Relaxed structures: Sr2IrPt3Al4

In Sr2IrPt3Al4, one Pt atom in 9 (4-fold site) was replaced by Fe, Zn or Ag. All runs used one cell of 30 atoms, in which the atoms and the lattice relaxed.

Sr2IrPt3Al4 (C222), relaxed in r2SCAN:
{"group": "C222", "cell": {"a": 6.087, "b": 6.112, "c": 10.423}, "sites": [["Al", "2c", 0, 0.5, 0.5], ["Al", "2d", 0, 0, 0.5], ["Al", "4k", 0.25, 0.25, 0.8792], ["Ir", "2a", 0, 0, 0], ["Pt", "2b", 0, 0.5, 0], ["Pt", "4k", 0.25, 0.25, 0.6305], ["Sr", "4k", 0.25, 0.25, 0.2433]]}

Sr2IrPt3Al4 (C222), relaxed in PBEsol:
{"group": "C222", "cell": {"a": 6.035, "b": 6.061, "c": 10.422}, "sites": [["Al", "2c", 0, 0.5, 0.5], ["Al", "2d", 0, 0, 0.5], ["Al", "4k", 0.25, 0.25, 0.8773], ["Ir", "2a", 0, 0, 0], ["Pt", "2b", 0, 0.5, 0], ["Pt", "4k", 0.25, 0.25, 0.6312], ["Sr", "4k", 0.25, 0.25, 0.2433]]}

Sr2IrPt3Al4 (C222), relaxed in HSE06:
{"group": "C222", "cell": {"a": 6.091, "b": 6.115, "c": 10.388}, "sites": [["Al", "2c", 0, 0.5, 0.5], ["Al", "2d", 0, 0, 0.5], ["Al", "4k", 0.25, 0.25, 0.8797], ["Ir", "2a", 0, 0, 0], ["Pt", "2b", 0, 0.5, 0], ["Pt", "4k", 0.25, 0.25, 0.6305], ["Sr", "4k", 0.25, 0.25, 0.2427]]}

Fe substituting for Pt (4-fold site) in Sr2IrPt3Al4 (C222), 1 in 9, spin-polarized, relaxed in r2SCAN:
{"group": "C222", "cell": {"a": 6.1, "b": 18.427, "c": 10.369}, "sites": [["Al", "2c", 0, 0.5, 0.5], ["Al", "2d", 0, 0, 0.5], ["Al", "4h", 0, 0.1668, 0.5], ["Al", "4h", 0, 0.333, 0.5], ["Al", "4k", 0.25, 0.25, 0.1188], ["Al", "8l", 0.2494, 0.0827, 0.8805], ["Fe", "2b", 0, 0.5, 0], ["Ir", "2a", 0, 0, 0], ["Ir", "4g", 0, 0.3347, 0], ["Pt", "4g", 0, 0.1662, 0], ["Pt", "4k", 0.25, 0.25, 0.3694], ["Pt", "8l", 0.2496, 0.0838, 0.6292], ["Sr", "4k", 0.25, 0.25, 0.758], ["Sr", "8l", 0.2492, 0.4167, 0.2423]]}

Fe substituting for Pt (4-fold site) in Sr2IrPt3Al4 (C222), 1 in 9, spin-polarized, relaxed in PBEsol:
{"group": "C222", "cell": {"a": 6.052, "b": 18.296, "c": 10.28}, "sites": [["Al", "2c", 0, 0.5, 0.5], ["Al", "2d", 0, 0, 0.5], ["Al", "4h", 0, 0.1665, 0.5], ["Al", "4h", 0, 0.3334, 0.5], ["Al", "4k", 0.25, 0.25, 0.1207], ["Al", "8l", 0.2415, 0.4198, 0.882], ["Fe", "2b", 0, 0.5, 0], ["Ir", "2a", 0, 0, 0], ["Ir", "4g", 0, 0.3336, 0], ["Pt", "4g", 0, 0.1652, 0], ["Pt", "4k", 0.25, 0.25, 0.3694], ["Pt", "8l", 0.2499, 0.0834, 0.6306], ["Sr", "4k", 0.25, 0.25, 0.76], ["Sr", "8l", 0.2495, 0.0826, 0.2392]]}

Fe substituting for Pt (4-fold site) in Sr2IrPt3Al4 (C222), 1 in 9, spin-polarized, relaxed in HSE06:
{"group": "C222", "cell": {"a": 6.125, "b": 18.525, "c": 10.282}, "sites": [["Al", "2c", 0, 0.5, 0.5], ["Al", "2d", 0, 0, 0.5], ["Al", "4h", 0, 0.1659, 0.5], ["Al", "4h", 0, 0.3337, 0.5], ["Al", "4k", 0.25, 0.25, 0.1208], ["Al", "8l", 0.2473, 0.084, 0.882], ["Fe", "2b", 0, 0.5, 0], ["Ir", "2a", 0, 0, 0], ["Ir", "4g", 0, 0.3332, 0], ["Pt", "4g", 0, 0.1673, 0], ["Pt", "4k", 0.25, 0.25, 0.3715], ["Pt", "8l", 0.2498, 0.4167, 0.6298], ["Sr", "4k", 0.25, 0.25, 0.7568], ["Sr", "8l", 0.2497, 0.4168, 0.2415]]}

Zn substituting for Pt (4-fold site) in Sr2IrPt3Al4 (C222), 1 in 9, relaxed in r2SCAN:
{"group": "C222", "cell": {"a": 6.083, "b": 18.567, "c": 10.365}, "sites": [["Al", "2c", 0, 0.5, 0.5], ["Al", "2d", 0, 0, 0.5], ["Al", "4h", 0, 0.1674, 0.5], ["Al", "4h", 0, 0.3323, 0.5], ["Al", "4k", 0.25, 0.25, 0.1171], ["Al", "8l", 0.2467, 0.0836, 0.8767], ["Ir", "2a", 0, 0, 0], ["Ir", "4g", 0, 0.335, 0], ["Pt", "4g", 0, 0.1651, 0], ["Pt", "4k", 0.25, 0.25, 0.3686], ["Pt", "8l", 0.2496, 0.0839, 0.6281], ["Sr", "4k", 0.25, 0.25, 0.7584], ["Sr", "8l", 0.2491, 0.4159, 0.2437], ["Zn", "2b", 0, 0.5, 0]]}

Zn substituting for Pt (4-fold site) in Sr2IrPt3Al4 (C222), 1 in 9, relaxed in PBEsol:
{"group": "C222", "cell": {"a": 6.04, "b": 18.33, "c": 10.385}, "sites": [["Al", "2c", 0, 0.5, 0.5], ["Al", "2d", 0, 0, 0.5], ["Al", "4h", 0, 0.1677, 0.5], ["Al", "4h", 0, 0.3321, 0.5], ["Al", "4k", 0.25, 0.25, 0.1185], ["Al", "8l", 0.2466, 0.0833, 0.8742], ["Ir", "2a", 0, 0, 0], ["Ir", "4g", 0, 0.3356, 0], ["Pt", "4g", 0, 0.1647, 0], ["Pt", "4k", 0.25, 0.25, 0.367], ["Pt", "8l", 0.2496, 0.084, 0.6288], ["Sr", "4k", 0.25, 0.25, 0.7588], ["Sr", "8l", 0.249, 0.4158, 0.2442], ["Zn", "2b", 0, 0.5, 0]]}

Zn substituting for Pt (4-fold site) in Sr2IrPt3Al4 (C222), 1 in 9, relaxed in HSE06:
{"group": "C222", "cell": {"a": 6.079, "b": 18.66, "c": 10.315}, "sites": [["Al", "2c", 0, 0.5, 0.5], ["Al", "2d", 0, 0, 0.5], ["Al", "4h", 0, 0.1669, 0.5], ["Al", "4h", 0, 0.3328, 0.5], ["Al", "4k", 0.25, 0.25, 0.1179], ["Al", "8l", 0.2464, 0.0843, 0.8778], ["Ir", "2a", 0, 0, 0], ["Ir", "4g", 0, 0.3338, 0], ["Pt", "4g", 0, 0.1656, 0], ["Pt", "4k", 0.25, 0.25, 0.37], ["Pt", "8l", 0.2498, 0.0837, 0.6282], ["Sr", "4k", 0.25, 0.25, 0.7578], ["Sr", "8l", 0.2495, 0.4159, 0.2429], ["Zn", "2b", 0, 0.5, 0]]}

Ag substituting for Pt (4-fold site) in Sr2IrPt3Al4 (C222), 1 in 9, relaxed in r2SCAN:
{"group": "C222", "cell": {"a": 6.133, "b": 18.435, "c": 10.38}, "sites": [["Ag", "2b", 0, 0.5, 0], ["Al", "2c", 0, 0.5, 0.5], ["Al", "2d", 0, 0, 0.5], ["Al", "4h", 0, 0.1665, 0.5], ["Al", "4h", 0, 0.3332, 0.5], ["Al", "4k", 0.25, 0.25, 0.121], ["Al", "8l", 0.2419, 0.0855, 0.8769], ["Ir", "2a", 0, 0, 0], ["Ir", "4g", 0, 0.3337, 0], ["Pt", "4g", 0, 0.1674, 0], ["Pt", "4k", 0.25, 0.25, 0.3704], ["Pt", "8l", 0.2499, 0.4166, 0.6295], ["Sr", "4k", 0.25, 0.25, 0.7552], ["Sr", "8l", 0.249, 0.4161, 0.2448]]}

Ag substituting for Pt (4-fold site) in Sr2IrPt3Al4 (C222), 1 in 9, relaxed in PBEsol:
{"group": "C222", "cell": {"a": 6.081, "b": 18.236, "c": 10.398}, "sites": [["Ag", "2b", 0, 0.5, 0], ["Al", "2c", 0, 0.5, 0.5], ["Al", "2d", 0, 0, 0.5], ["Al", "4h", 0, 0.1665, 0.5], ["Al", "4h", 0, 0.3331, 0.5], ["Al", "4k", 0.25, 0.25, 0.1228], ["Al", "8l", 0.2427, 0.0852, 0.8753], ["Ir", "2a", 0, 0, 0], ["Ir", "4g", 0, 0.3337, 0], ["Pt", "4g", 0, 0.1673, 0], ["Pt", "4k", 0.25, 0.25, 0.3694], ["Pt", "8l", 0.2499, 0.4166, 0.6303], ["Sr", "4k", 0.25, 0.25, 0.7553], ["Sr", "8l", 0.2491, 0.416, 0.245]]}

Ag substituting for Pt (4-fold site) in Sr2IrPt3Al4 (C222), 1 in 9, relaxed in HSE06:
{"group": "C222", "cell": {"a": 6.139, "b": 18.412, "c": 10.366}, "sites": [["Ag", "2b", 0, 0.5, 0], ["Al", "2c", 0, 0.5, 0.5], ["Al", "2d", 0, 0, 0.5], ["Al", "4h", 0, 0.1663, 0.5], ["Al", "4h", 0, 0.3332, 0.5], ["Al", "4k", 0.25, 0.25, 0.121], ["Al", "8l", 0.2416, 0.0857, 0.877], ["Ir", "2a", 0, 0, 0], ["Ir", "4g", 0, 0.3334, 0], ["Pt", "4g", 0, 0.1674, 0], ["Pt", "4k", 0.25, 0.25, 0.3705], ["Pt", "8l", 0.2497, 0.4166, 0.6296], ["Sr", "4k", 0.25, 0.25, 0.7551], ["Sr", "8l", 0.2493, 0.416, 0.2449]]}
